Computed properties of In4GaAl2Sb7 (R3m)

This crystal was derived from In4GaAl2P7 (R3m; itself made from InP by substitution) by replacing P by Sb.

How was it computed?
We optimised the atoms and lattice with plane-wave PBE in VASP, keeping the symmetry. For comparison we relaxed it with the machine-learned potential MACE-MPA-0.

Computing times, on virtual CPUs of a shared server
Method | k-points | One run
PBE (VASP) | 6×6×6 | 2.7 min on 6 CPUs
MACE-MPA-0 | n/a | under 1 s on 1 CPU
One run is the wall time to compute the 14-atom cell from scratch, at fixed geometry with those k-points, plus any analysis of its bands, orbitals and charges, which differs between methods.

Where are the atoms?
The crystal is trigonal (R3m). Its primitive cell in POSCAR format:
In4GaAl2Sb7
1.0
-2.285 -3.9578 0
-2.285 3.9578 0
2.285 1.3193 -26.1159
Al Sb Ga In
2 7 1 4
Direct
0.8547 0.4273 0.282
0.4311 0.7156 0.1467
0.93 0.965 0.895
0.4972 0.2486 0.7458
0.0744 0.5372 0.6117
0.6419 0.8209 0.4628
0.209 0.1045 0.3134
0.7855 0.3928 0.1783
0.3624 0.6812 0.0436
0.1434 0.5717 0.715
0.0029 0.0014 0.0043
0.5704 0.2852 0.8556
0.7149 0.8574 0.5723
0.2823 0.1411 0.4234

Al has 4 Sb at 2.69 to 2.76 Å; In has 4 Sb at 2.83 to 2.87 Å; Ga has 4 Sb at 2.70 to 2.76 Å.

What does the calculation predict?
Method | Formation energy (eV/atom) | Volume per atom (Å³) | Bulk modulus (GPa)
PBE | −0.119 | 33.74 | n/a
MACE-MPA-0 | −0.122 | 33.36 | 44

It has no band gap in PBE. mBJ in the program VASP has no result, as it failed a test of convergence.

What is known of its stability?
At 0 K, MACE-MPA-0 finds no imaginary vibration in a supercell of 56 atoms.